Crystal record: ScMnGe (Pnma)

This crystal was derived from ScMnGe (P-62m) by relaxing it anew from a structure of space group Pnma.

Method
Our DFT code relaxed the cell in r2SCAN, with our DFT code's soft PAW datasets, plane waves to 500 eV, Gaussian smearing of 0.1 eV. A copy was also relaxed with the hybrid HSE06 (our DFT code).

Computing times, on virtual CPUs of a shared AMD EPYC server
Method | k-points | One run
r2SCAN (our DFT code) | 5×9×4 | 94 s on 2 CPUs
r2SCAN+rVV10 (our DFT code) | 5×9×4 | 2.5 min on 6 CPUs
HSE06 (our DFT code) | 5×9×4 | 93 s on 16 CPUs
HISS (our DFT code) | 5×9×4 | 1.7 min on 16 CPUs
PBEsol+DMFT (w2dynamics) | 10×6×4 | not given
One run is the wall time to compute the 12-atom cell from scratch, at fixed geometry with those k-points, plus any analysis of its bands, orbitals and charges, which differs between methods. DMFT's k-points and times are for primitive cells, which can have fewer atoms, and one run covers its bands and all the iterations of its loop.

r2SCAN tends to overstate a metal's moments. The formation energy's elemental references include antiferromagnetic fcc Mn. HSE06 tends to make a metal's bands too wide and its moments too large, so a GGA is often nearer to measurement. Bulk ScMnGe (Pnma) was computed with parallel spins. At its relaxed geometry under PBEsol, the lower of two antiparallel starts ends about 50 meV per magnetic atom lower, so the moment, gap and stability given are not the ground state's. That test may not hold for r2SCAN, which finds much larger moments.

Structure
data_ScMnGe
_symmetry_space_group_name_H-M 'Pnma'
_symmetry_Int_Tables_number 62
_cell_length_a 6.815
_cell_length_b 3.901
_cell_length_c 7.946
_cell_angle_alpha 90
_cell_angle_beta 90
_cell_angle_gamma 90
loop_
_atom_site_label
_atom_site_fract_x
_atom_site_fract_y
_atom_site_fract_z
Sc1 0.0362 0.25 0.8288
Mn1 0.1337 0.25 0.4433
Ge1 0.2578 0.25 0.1331

Stability
At 0 K, PBEsol in our DFT code finds no imaginary vibration at the zone centre. In r2SCAN another structure, of space group P-62m, lies 4 meV/atom lower.

Properties
Formation energy (eV/atom): r2SCAN gives −0.683, HSE06 gives −0.653
Spin moment per atom (μB): r2SCAN gives 1.19, HSE06 gives 1.31
Volume per atom (Å³): r2SCAN gives 17.61, HSE06 gives 18.21
Bulk modulus (GPa): r2SCAN gives 90

It has no band gap in r2SCAN, and the states at the Fermi level are mainly Sc d and Mn d. It has none in HSE06 or HISS either. AM05 in the program VASP disagrees on the spin moment per atom, giving 0.66 μB. PBEsol in our DFT code disagrees on the spin moment per atom, giving 0.66 μB. Dynamical mean-field theory (PBEsol+DMFT in w2dynamics; U = 6 eV and J = 0.76 eV on Mn d) describes the paramagnet at 600 K. Such results depend on U and J. The paramagnet is a bad metal, in which d electrons of Mn scatter too strongly to form quasiparticles, so it has no mass enhancement. It has unscreened d moments of up to 3.2 μB.

Experiment
A sample of this composition has been made, with a cell that fits P-62m (quoted by Heying et al., 2015).